Relaxed structures: In5P2As3

Biaxial strain was applied to In5P2As3 in the (010) plane. Positive strain is tensile. Indices refer to the conventional cell of the ordered crystal (Imm2). On the cubic axes of the simpler crystal in which P and As aren't told apart, (010) is of the type {110}. The atoms and the rest of the lattice relaxed, so that the only stress is the imposed one.

In5P2As3 (Imm2), -1% biaxial strain in the (010) plane, relaxed in PBE:
{"group": "Imm2", "cell": {"a": 4.268, "b": 21.71, "c": 6.027}, "sites": [["As", "2a", 0, 0, 0.0015], ["As", "4d", 0, 0.3971, 0.002], ["In", "2b", 0, 0.5, 0.2422], ["In", "4d", 0, 0.1032, 0.2421], ["In", "4d", 0, 0.2968, 0.2581], ["P", "4d", 0, 0.2015, 0.001]]}

In5P2As3 (Imm2), +1% biaxial strain in the (010) plane, relaxed in PBE:
{"group": "Imm2", "cell": {"a": 4.354, "b": 21.422, "c": 6.149}, "sites": [["As", "2a", 0, 0, 0.0018], ["As", "4d", 0, 0.3971, 0.0011], ["In", "2b", 0, 0.5, 0.755], ["In", "4d", 0, 0.1031, 0.7552], ["In", "4d", 0, 0.2969, 0.7394], ["P", "4d", 0, 0.2016, 0.001]]}

In5P2As3 (Imm2), +2% biaxial strain in the (010) plane, relaxed in PBE:
{"group": "Imm2", "cell": {"a": 4.397, "b": 21.295, "c": 6.21}, "sites": [["As", "2b", 0, 0.5, 0.0032], ["As", "4d", 0, 0.1029, 0.0023], ["In", "2a", 0, 0, 0.7538], ["In", "4d", 0, 0.2031, 0.7384], ["In", "4d", 0, 0.3969, 0.754], ["P", "4d", 0, 0.2984, 0.0017]]}

In5P2As3 (Imm2), +2% biaxial strain in the (010) plane, other dimensions held, relaxed in PBE:
{"group": "Imm2", "cell": {"a": 4.397, "b": 21.562, "c": 6.21}, "sites": [["As", "2a", 0, 0, 0.002], ["As", "4d", 0, 0.3972, 0.0013], ["In", "2b", 0, 0.5, 0.7545], ["In", "4d", 0, 0.1032, 0.7549], ["In", "4d", 0, 0.2969, 0.7396], ["P", "4d", 0, 0.2016, 0.0009]]}
